Relaxed structures: In2GaAl3N6

In In2GaAl3N6, every In atom was replaced by Sc or Y. Each began in the structure of In2GaAl3N6, and the atoms and the lattice relaxed within its symmetry.

Sc2GaAl3N6 (Cm), relaxed in PBEsol (VASP):
{"group": "Cm", "cell": {"a": 11.522, "b": 3.254, "c": 7.638, "beta": 101.35}, "sites": [["Al", "2a", 0.0554, 0, 0.6148], ["Al", "2a", 0.2833, 0.5, 0.5625], ["Al", "2a", 0.4394, 0, 0.8772], ["Ga", "2a", 0.3882, 0, 0.279], ["N", "2a", 0.0084, 0.5, 0.1246], ["N", "2a", 0.0624, 0.5, 0.7452], ["N", "2a", 0.1937, 0, 0.5077], ["N", "2a", 0.242, 0, 0.109], ["N", "2a", 0.3553, 0.5, 0.8077], ["N", "2a", 0.4141, 0.5, 0.4289], ["Sc", "2a", 0.1018, 0, 0.2379], ["Sc", "2a", 0.216, 0.5, 0.9454]]}

Y2GaAl3N6 (Cm), held on the lattice of In2GaAl3N6, relaxed in PBEsol (VASP):
{"group": "Cm", "cell": {"a": 12.007, "b": 3.246, "c": 7.731, "beta": 104.62}, "sites": [["Al", "2a", 0.0626, 0, 0.6256], ["Al", "2a", 0.2843, 0.5, 0.5552], ["Al", "2a", 0.4523, 0, 0.8556], ["Ga", "2a", 0.3746, 0, 0.2904], ["N", "2a", 0.0786, 0.5, 0.7549], ["N", "2a", 0.1936, 0, 0.517], ["N", "2a", 0.2271, 0, 0.1291], ["N", "2a", 0.3769, 0.5, 0.7832], ["N", "2a", 0.4165, 0.5, 0.4334], ["N", "2a", 0.4635, 0, 0.105], ["Y", "2a", 0.0776, 0, 0.2328], ["Y", "2a", 0.2522, 0.5, 0.9579]]}
